Relaxed structures: GaAs

A uniaxial stress strained GaAs along [0001]. Positive strain is tensile. The atoms and the rest of the lattice relaxed, so that the only stress is the imposed one.

GaAs (P63mc), -0.75% uniaxial strain along [0001], relaxed in PBEsol (GPAW):
{"group": "P6_3mc", "cell": {"a": 4.016, "c": 6.558}, "sites": [["As", "2b", "1/3", "2/3", 0.3746], ["Ga", "2b", "1/3", "2/3", 0.9994]]}

GaAs (P63mc), +0.75% uniaxial strain along [0001], relaxed in PBEsol (GPAW):
{"group": "P6_3mc", "cell": {"a": 4.005, "c": 6.657}, "sites": [["As", "2b", "1/3", "2/3", 0.3734], ["Ga", "2b", "1/3", "2/3", 0.0006]]}

GaAs (P63mc), +1.5% uniaxial strain along [0001], relaxed in PBEsol (GPAW):
{"group": "P6_3mc", "cell": {"a": 4.0, "c": 6.706}, "sites": [["As", "2b", "1/3", "2/3", 0.3729], ["Ga", "2b", "1/3", "2/3", 0.0011]]}

GaAs (P63mc), +1.5% uniaxial strain along [0001], other dimensions held, relaxed in PBEsol (GPAW):
{"group": "P6_3mc", "cell": {"a": 4.011, "c": 6.706}, "sites": [["As", "2b", "1/3", "2/3", 0.3731], ["Ga", "2b", "1/3", "2/3", 0.0009]]}
